Relaxed structures: Si2CGe

One point defect at a time was put into Si2CGe: Ge-on-Si antisite (next to 4 C); Si-on-Ge antisite (site 1 of 2). The perfect cell has 32 atoms. Its lattice was held, and the atoms relaxed.

Si2CGe (R3m), relaxed in PBEsol (VASP):
{"group": "R3m", "cell": {"a": 3.393, "c": 35.722}, "sites": [["C", "3a", 0, 0, 0.242], ["C", "3a", 0, 0, 0.5069], ["Ge", "3a", 0, 0, 0.7549], ["Ge", "3a", 0, 0, 0.9904], ["Si", "3a", 0, 0, 0.1888], ["Si", "3a", 0, 0, 0.454], ["Si", "3a", 0, 0, 0.6895], ["Si", "3a", 0, 0, 0.9234]]}

A neutral Ge-on-Si antisite (next to 4 C) in Si2CGe (R3m), 32-atom cell, relaxed in PBEsol (VASP):
{"group": "R3m", "cell": {"a": 6.787, "c": 35.722}, "sites": [["C", "3a", 0, 0, 0.2564], ["C", "3a", 0, 0, 0.993], ["C", "9b", 0.0003, 0.5001, 0.2578], ["C", "9b", 0.1732, 0.3464, 0.3271], ["Ge", "3a", 0, 0, 0.312], ["Ge", "3a", 0, 0, 0.5097], ["Ge", "3a", 0, 0, 0.7469], ["Ge", "9b", 0.1669, 0.3339, 0.078], ["Ge", "9b", 0.168, 0.336, 0.8427], ["Si", "3a", 0, 0, 0.0459], ["Si", "3a", 0, 0, 0.5765], ["Si", "3a", 0, 0, 0.8116], ["Si", "9b", 0.0001, 0.5, 0.576], ["Si", "9b", 0.0019, 0.501, 0.3111], ["Si", "9b", 0.1674, 0.3348, 0.1434], ["Si", "9b", 0.1694, 0.3389, 0.3799]]}

A neutral Si-on-Ge antisite (site 1 of 2) in Si2CGe (R3m), 32-atom cell, relaxed in PBEsol (VASP):
{"group": "R3m", "cell": {"a": 6.787, "c": 35.722}, "sites": [["C", "3a", 0, 0, 0.4931], ["C", "3a", 0, 0, 0.7579], ["C", "9b", 0, 0.5, 0.4931], ["C", "9b", 0.0001, 0.5, 0.7579], ["Ge", "3a", 0, 0, 0.245], ["Ge", "9b", 0.0006, 0.5003, 0.2453], ["Ge", "9b", 0.1671, 0.3342, 0.3429], ["Si", "3a", 0, 0, 0.0093], ["Si", "3a", 0, 0, 0.0757], ["Si", "3a", 0, 0, 0.3104], ["Si", "3a", 0, 0, 0.546], ["Si", "3a", 0, 0, 0.8111], ["Si", "9b", 0.0001, 0.5001, 0.0765], ["Si", "9b", 0.0003, 0.5001, 0.8111], ["Si", "9b", 0.0007, 0.5003, 0.5461], ["Si", "9b", 0.1696, 0.3391, 0.6442]]}
